Relaxed structures: SnCO4

In SnCO4, every Sn atom was replaced by Si or Ge. Each began in the structure of SnCO4, and the atoms and the lattice relaxed within its symmetry.

SnCO4 (P4/nbm), unstable to distortion according to a learned potential, relaxed in PBE (GPAW):
{"group": "P4/nbm", "origin": 2, "cell": {"a": 5.099, "c": 4.025}, "sites": [["C", "2c", 0.25, 0.75, 0], ["O", "8m", 0.0969, 0.5969, 0.7781], ["Sn", "2b", 0.25, 0.25, 0.5]]}

GeCO4 (P4/nbm), unstable to distortion according to a learned potential, relaxed in PBE (GPAW):
{"group": "P4/nbm", "origin": 2, "cell": {"a": 4.914, "c": 3.949}, "sites": [["C", "2c", 0.25, 0.75, 0], ["Ge", "2b", 0.25, 0.25, 0.5], ["O", "8m", 0.0925, 0.5925, 0.771]]}

GeCO4 (P4/nbm), held on the lattice of SnCO4, relaxed in PBE (GPAW):
{"group": "P4/nbm", "origin": 2, "cell": {"a": 5.099, "c": 4.025}, "sites": [["C", "2c", 0.25, 0.75, 0], ["Ge", "2b", 0.25, 0.25, 0.5], ["O", "8m", 0.0984, 0.5984, 0.7803]]}
